Monoclinic Mg2MnSe3 from first principles

The starting structure is that of MgSe (Fm-3m), with 1/3 of the Mg replaced by Mn in one ordered arrangement.

We optimised the atoms and lattice with plane-wave PBEsol in VASP, keeping the symmetry. We then ran r2SCAN (VASP) on the result. For comparison we relaxed it with the machine-learned potential PET-OMat-S.

Computing times, on virtual CPUs of a shared server
Method | k-points | One run
PBEsol (VASP) | 4×4×4 | 4.4 min on 2 CPUs
r2SCAN (VASP) | 4×4×4 | 4.5 min on 4 CPUs
PET-OMat-S | n/a | under 1 s on 1 CPU
One run is the wall time to compute the 12-atom cell from scratch, at fixed geometry with those k-points, plus any analysis of its bands, orbitals and charges, which differs between methods.

To within 0.02 Å, the relaxed crystal has the higher symmetry Immm. In a test of crystals so near a higher symmetry, about one in twenty had stopped over 1 meV per atom short of its minimum. The formation energy's elemental references include antiferromagnetic fcc Mn. Bulk Mg2MnSe3 was computed with one antiparallel order, which can lower its symmetry. At its relaxed geometry under PBEsol, the parallel order ends about 75 meV per magnetic atom higher, and no other order was tried.

Band gap (eV): PBEsol gives 0.93, r2SCAN gives 1.73
Formation energy (eV/atom): PBEsol gives −0.931, PET-OMat-S gives −0.945
Volume per atom (Å³): PBEsol gives 19.76, PET-OMat-S gives 20.69
Bulk modulus (GPa): PET-OMat-S gives 65
Harmonic-mean electron mass (m_e): PBEsol gives 0.384
Harmonic-mean hole mass (m_e): PBEsol gives 0.50

In PBEsol the gap is direct; the valence edge is mainly Se p and Mn d.

At 0 K, PET-OMat-S finds no imaginary vibration at the zone centre.

{"space_group": "C2/m (No. 12)", "abc_angstrom": [6.617, 11.469, 3.827], "angles": [90, 125.28, 90], "sites": [["Mg", "4g", 0, 0.1669, 0], ["Mn", "2b", 0, 0.5, 0], ["Se", "4h", 0, 0.3368, 0.5], ["Se", "2c", 0, 0, 0.5]]}

Mg has 6 Se at 2.70 to 2.73 Å; Mn has 6 Se at 2.68 to 2.70 Å.